Relaxed structures: TiTaGe

In TiTaGe, every Ta atom was replaced by Mo or W. Each began in the structure of TiTaGe, and the atoms and the lattice relaxed within its symmetry.

TiTaGe (P4/nmm), relaxed in r2SCAN (our DFT code):
{"group": "P4/nmm", "origin": 2, "cell": {"a": 3.634, "c": 7.33}, "sites": [["Ge", "2c", 0.25, 0.25, 0.2633], ["Ta", "2c", 0.25, 0.25, 0.629], ["Ti", "2a", 0.25, 0.75, 0]]}

TiTaGe (P4/nmm), relaxed in PBEsol (our DFT code):
{"group": "P4/nmm", "origin": 2, "cell": {"a": 3.609, "c": 7.295}, "sites": [["Ge", "2c", 0.25, 0.25, 0.2629], ["Ta", "2c", 0.25, 0.25, 0.629], ["Ti", "2a", 0.25, 0.75, 0]]}

TiTaGe (P4/nmm), relaxed in r2SCAN+SOC (our DFT code):
{"group": "P4/nmm", "origin": 2, "cell": {"a": 3.634, "c": 7.33}, "sites": [["Ge", "2c", 0.25, 0.25, 0.2632], ["Ta", "2c", 0.25, 0.25, 0.6286], ["Ti", "2a", 0.25, 0.75, 0]]}

TiTaGe (P4/nmm), relaxed in mBEEF (VASP):
{"group": "P4/nmm", "origin": 2, "cell": {"a": 3.602, "c": 7.291}, "sites": [["Ge", "2c", 0.25, 0.25, 0.2674], ["Ta", "2c", 0.25, 0.25, 0.6285], ["Ti", "2a", 0.25, 0.75, 0]]}

TiTaGe (P4/nmm), relaxed in HSE06 (our DFT code):
{"group": "P4/nmm", "origin": 2, "cell": {"a": 3.63, "c": 7.322}, "sites": [["Ge", "2c", 0.25, 0.25, 0.2618], ["Ta", "2c", 0.25, 0.25, 0.6278], ["Ti", "2a", 0.25, 0.75, 0]]}

TiMoGe (P4/nmm), unstable to distortion according to a learned potential, relaxed in PBEsol (our DFT code):
{"group": "P4/nmm", "origin": 2, "cell": {"a": 3.564, "c": 7.137}, "sites": [["Ge", "2c", 0.25, 0.25, 0.2707], ["Mo", "2c", 0.25, 0.25, 0.638], ["Ti", "2a", 0.25, 0.75, 0]]}

TiMoGe (P4/nmm), unstable to distortion according to a learned potential, relaxed in r2SCAN+SOC (our DFT code):
{"group": "P4/nmm", "origin": 2, "cell": {"a": 3.59, "c": 7.177}, "sites": [["Ge", "2c", 0.25, 0.25, 0.2703], ["Mo", "2c", 0.25, 0.25, 0.6376], ["Ti", "2a", 0.25, 0.75, 0]]}

TiMoGe (P4/nmm), unstable to distortion according to a learned potential, relaxed in mBEEF (VASP):
{"group": "P4/nmm", "origin": 2, "cell": {"a": 3.55, "c": 7.205}, "sites": [["Ge", "2c", 0.25, 0.25, 0.269], ["Mo", "2c", 0.25, 0.25, 0.6346], ["Ti", "2a", 0.25, 0.75, 0]]}

TiMoGe (P4/nmm), unstable to distortion according to a learned potential, relaxed in HSE06 (our DFT code):
{"group": "P4/nmm", "origin": 2, "cell": {"a": 3.567, "c": 7.191}, "sites": [["Ge", "2c", 0.25, 0.25, 0.2685], ["Mo", "2c", 0.25, 0.25, 0.6344], ["Ti", "2a", 0.25, 0.75, 0]]}

TiWGe (P4/nmm), unstable to distortion according to a learned potential, relaxed in r2SCAN (our DFT code):
{"group": "P4/nmm", "origin": 2, "cell": {"a": 3.594, "c": 7.124}, "sites": [["Ge", "2c", 0.25, 0.25, 0.2683], ["Ti", "2a", 0.25, 0.75, 0], ["W", "2c", 0.25, 0.25, 0.6353]]}

TiWGe (P4/nmm), unstable to distortion according to a learned potential, relaxed in PBEsol (our DFT code):
{"group": "P4/nmm", "origin": 2, "cell": {"a": 3.569, "c": 7.1}, "sites": [["Ge", "2c", 0.25, 0.25, 0.2678], ["Ti", "2a", 0.25, 0.75, 0], ["W", "2c", 0.25, 0.25, 0.6353]]}

TiWGe (P4/nmm), unstable to distortion according to a learned potential, relaxed in r2SCAN+SOC (our DFT code):
{"group": "P4/nmm", "origin": 2, "cell": {"a": 3.594, "c": 7.127}, "sites": [["Ge", "2c", 0.25, 0.25, 0.2681], ["Ti", "2a", 0.25, 0.75, 0], ["W", "2c", 0.25, 0.25, 0.6345]]}

TiWGe (P4/nmm), unstable to distortion according to a learned potential, relaxed in mBEEF (VASP):
{"group": "P4/nmm", "origin": 2, "cell": {"a": 3.545, "c": 7.159}, "sites": [["Ge", "2c", 0.25, 0.25, 0.2682], ["Ti", "2a", 0.25, 0.75, 0], ["W", "2c", 0.25, 0.25, 0.6314]]}

TiWGe (P4/nmm), unstable to distortion according to a learned potential, relaxed in HSE06 (our DFT code):
{"group": "P4/nmm", "origin": 2, "cell": {"a": 3.574, "c": 7.155}, "sites": [["Ge", "2c", 0.25, 0.25, 0.2659], ["Ti", "2a", 0.25, 0.75, 0], ["W", "2c", 0.25, 0.25, 0.6317]]}
